Relaxed structures: MgLaNi2P2

In MgLaNi2P2, every Ni atom was replaced by Co, Cu or Pt. Each began in the structure of MgLaNi2P2, and the atoms and the lattice relaxed within its symmetry.

MgLaNi2P2 (P-3m1), relaxed in N12 (VASP):
{"group": "P-3m1", "cell": {"a": 3.968, "c": 6.675}, "sites": [["La", "1a", 0, 0, 0], ["Mg", "1b", 0, 0, 0.5], ["Ni", "2d", "1/3", "2/3", 0.3429], ["P", "2d", "1/3", "2/3", 0.7115]]}

MgLaNi2P2 (P-3m1), relaxed in vdW-DF-C09 (SIESTA):
{"group": "P-3m1", "cell": {"a": 3.984, "c": 6.824}, "sites": [["La", "1a", 0, 0, 0], ["Mg", "1b", 0, 0, 0.5], ["Ni", "2d", "1/3", "2/3", 0.3344], ["P", "2d", "1/3", "2/3", 0.713]]}

MgLaCo2P2 (P-3m1), relaxed in LDA (VASP):
{"group": "P-3m1", "cell": {"a": 3.941, "c": 6.682}, "sites": [["Co", "2d", "1/3", "2/3", 0.3735], ["La", "1a", 0, 0, 0], ["Mg", "1b", 0, 0, 0.5], ["P", "2d", "1/3", "2/3", 0.7105]]}

MgLaCo2P2 (P-3m1), relaxed in N12 (VASP):
{"group": "P-3m1", "cell": {"a": 3.953, "c": 6.647}, "sites": [["Co", "2d", "1/3", "2/3", 0.3682], ["La", "1a", 0, 0, 0], ["Mg", "1b", 0, 0, 0.5], ["P", "2d", "1/3", "2/3", 0.71]]}

MgLaCo2P2 (P-3m1), relaxed in r2SCAN (our DFT code):
{"group": "P-3m1", "cell": {"a": 3.991, "c": 6.8}, "sites": [["Co", "2d", "1/3", "2/3", 0.3761], ["La", "1a", 0, 0, 0], ["Mg", "1b", 0, 0, 0.5], ["P", "2d", "1/3", "2/3", 0.7084]]}

MgLaCo2P2 (P-3m1), relaxed in HSE06 (our DFT code):
{"group": "P-3m1", "cell": {"a": 3.98, "c": 6.734}, "sites": [["Co", "2d", "1/3", "2/3", 0.3797], ["La", "1a", 0, 0, 0], ["Mg", "1b", 0, 0, 0.5], ["P", "2d", "1/3", "2/3", 0.709]]}

MgLaCo2P2 (P-3m1), relaxed in HSEsol (our DFT code):
{"group": "P-3m1", "cell": {"a": 3.946, "c": 6.692}, "sites": [["Co", "2d", "1/3", "2/3", 0.3796], ["La", "1a", 0, 0, 0], ["Mg", "1b", 0, 0, 0.5], ["P", "2d", "1/3", "2/3", 0.7089]]}

MgLaCo2P2 (P-3m1), relaxed in vdW-DF-C09 (SIESTA):
{"group": "P-3m1", "cell": {"a": 3.984, "c": 6.726}, "sites": [["Co", "2d", "1/3", "2/3", 0.3716], ["La", "1a", 0, 0, 0], ["Mg", "1b", 0, 0, 0.5], ["P", "2d", "1/3", "2/3", 0.7113]]}

MgLaCu2P2 (P-3m1), relaxed in LDA (VASP):
{"group": "P-3m1", "cell": {"a": 3.946, "c": 7.383}, "sites": [["Cu", "2d", "1/3", "2/3", 0.2861], ["La", "1a", 0, 0, 0], ["Mg", "1b", 0, 0, 0.5], ["P", "2d", "1/3", "2/3", 0.7301]]}

MgLaCu2P2 (P-3m1), relaxed in N12 (VASP) (doubtful: it relaxed to a cell whose proportions differ from the given one's by over 8%):
{"group": "P-3m1", "cell": {"a": 4.026, "c": 6.914}, "sites": [["Cu", "2d", "1/3", "2/3", 0.3157], ["La", "1a", 0, 0, 0], ["Mg", "1b", 0, 0, 0.5], ["P", "2d", "1/3", "2/3", 0.7217]]}

MgLaCu2P2 (P-3m1), relaxed in r2SCAN (our DFT code):
{"group": "P-3m1", "cell": {"a": 3.989, "c": 7.631}, "sites": [["Cu", "2d", "1/3", "2/3", 0.2816], ["La", "1a", 0, 0, 0], ["Mg", "1b", 0, 0, 0.5], ["P", "2d", "1/3", "2/3", 0.7285]]}

MgLaCu2P2 (P-3m1), relaxed in HSE06 (our DFT code):
{"group": "P-3m1", "cell": {"a": 4.023, "c": 7.504}, "sites": [["Cu", "2d", "1/3", "2/3", 0.2867], ["La", "1a", 0, 0, 0], ["Mg", "1b", 0, 0, 0.5], ["P", "2d", "1/3", "2/3", 0.7306]]}

MgLaCu2P2 (P-3m1), relaxed in HSEsol (our DFT code):
{"group": "P-3m1", "cell": {"a": 3.988, "c": 7.44}, "sites": [["Cu", "2d", "1/3", "2/3", 0.2867], ["La", "1a", 0, 0, 0], ["Mg", "1b", 0, 0, 0.5], ["P", "2d", "1/3", "2/3", 0.7307]]}

MgLaCu2P2 (P-3m1), relaxed in vdW-DF-C09 (SIESTA):
{"group": "P-3m1", "cell": {"a": 4.013, "c": 7.416}, "sites": [["Cu", "2d", "1/3", "2/3", 0.2834], ["La", "1a", 0, 0, 0], ["Mg", "1b", 0, 0, 0.5], ["P", "2d", "1/3", "2/3", 0.7292]]}

MgLaPt2P2 (P-3m1), relaxed in LDA (VASP):
{"group": "P-3m1", "cell": {"a": 4.06, "c": 7.573}, "sites": [["La", "1a", 0, 0, 0], ["Mg", "1b", 0, 0, 0.5], ["P", "2d", "1/3", "2/3", 0.7441], ["Pt", "2d", "1/3", "2/3", 0.2914]]}

MgLaPt2P2 (P-3m1), relaxed in N12 (VASP):
{"group": "P-3m1", "cell": {"a": 4.083, "c": 7.374}, "sites": [["La", "1a", 0, 0, 0], ["Mg", "1b", 0, 0, 0.5], ["P", "2d", "1/3", "2/3", 0.7423], ["Pt", "2d", "1/3", "2/3", 0.299]]}

MgLaPt2P2 (P-3m1), relaxed in r2SCAN (our DFT code):
{"group": "P-3m1", "cell": {"a": 4.095, "c": 7.788}, "sites": [["La", "1a", 0, 0, 0], ["Mg", "1b", 0, 0, 0.5], ["P", "2d", "1/3", "2/3", 0.7425], ["Pt", "2d", "1/3", "2/3", 0.2882]]}

MgLaPt2P2 (P-3m1), relaxed in HSE06 (our DFT code):
{"group": "P-3m1", "cell": {"a": 4.093, "c": 7.709}, "sites": [["La", "1a", 0, 0, 0], ["Mg", "1b", 0, 0, 0.5], ["P", "2d", "1/3", "2/3", 0.7429], ["Pt", "2d", "1/3", "2/3", 0.2886]]}

MgLaPt2P2 (P-3m1), relaxed in HSEsol (our DFT code):
{"group": "P-3m1", "cell": {"a": 4.068, "c": 7.634}, "sites": [["La", "1a", 0, 0, 0], ["Mg", "1b", 0, 0, 0.5], ["P", "2d", "1/3", "2/3", 0.7425], ["Pt", "2d", "1/3", "2/3", 0.2891]]}

MgLaPt2P2 (P-3m1), relaxed in vdW-DF-C09 (SIESTA):
{"group": "P-3m1", "cell": {"a": 4.117, "c": 7.552}, "sites": [["La", "1a", 0, 0, 0], ["Mg", "1b", 0, 0, 0.5], ["P", "2d", "1/3", "2/3", 0.7438], ["Pt", "2d", "1/3", "2/3", 0.2929]]}

MgLaPt2P2 (P-3m1), held on the lattice of MgLaNi2P2, relaxed in PBEsol (our DFT code):
{"group": "P-3m1", "cell": {"a": 3.961, "c": 6.879}, "sites": [["La", "1a", 0, 0, 0], ["Mg", "1b", 0, 0, 0.5], ["P", "2d", "1/3", "2/3", 0.7379], ["Pt", "2d", "1/3", "2/3", 0.3084]]}

MgLaPt2P2 (P-3m1), held on the lattice of MgLaNi2P2, relaxed in LDA (VASP):
{"group": "P-3m1", "cell": {"a": 3.934, "c": 6.821}, "sites": [["La", "1a", 0, 0, 0], ["Mg", "1b", 0, 0, 0.5], ["P", "2d", "1/3", "2/3", 0.7383], ["Pt", "2d", "1/3", "2/3", 0.3101]]}

MgLaPt2P2 (P-3m1), held on the lattice of MgLaNi2P2, relaxed in N12 (VASP):
{"group": "P-3m1", "cell": {"a": 3.968, "c": 6.676}, "sites": [["La", "1a", 0, 0, 0], ["Mg", "1b", 0, 0, 0.5], ["P", "2d", "1/3", "2/3", 0.7338], ["Pt", "2d", "1/3", "2/3", 0.3172]]}

MgLaPt2P2 (P-3m1), held on the lattice of MgLaNi2P2, relaxed in r2SCAN (our DFT code):
{"group": "P-3m1", "cell": {"a": 3.973, "c": 7.027}, "sites": [["La", "1a", 0, 0, 0], ["Mg", "1b", 0, 0, 0.5], ["P", "2d", "1/3", "2/3", 0.7373], ["Pt", "2d", "1/3", "2/3", 0.306]]}

MgLaPt2P2 (P-3m1), held on the lattice of MgLaNi2P2, relaxed in HSE06 (our DFT code):
{"group": "P-3m1", "cell": {"a": 4.003, "c": 6.843}, "sites": [["La", "1a", 0, 0, 0], ["Mg", "1b", 0, 0, 0.5], ["P", "2d", "1/3", "2/3", 0.734], ["Pt", "2d", "1/3", "2/3", 0.3102]]}

MgLaPt2P2 (P-3m1), held on the lattice of MgLaNi2P2, relaxed in HSEsol (our DFT code):
{"group": "P-3m1", "cell": {"a": 3.971, "c": 6.784}, "sites": [["La", "1a", 0, 0, 0], ["Mg", "1b", 0, 0, 0.5], ["P", "2d", "1/3", "2/3", 0.7336], ["Pt", "2d", "1/3", "2/3", 0.3111]]}

MgLaPt2P2 (P-3m1), held on the lattice of MgLaNi2P2, relaxed in vdW-DF-C09 (SIESTA):
{"group": "P-3m1", "cell": {"a": 3.984, "c": 6.824}, "sites": [["La", "1a", 0, 0, 0], ["Mg", "1b", 0, 0, 0.5], ["P", "2d", "1/3", "2/3", 0.7377], ["Pt", "2d", "1/3", "2/3", 0.3121]]}
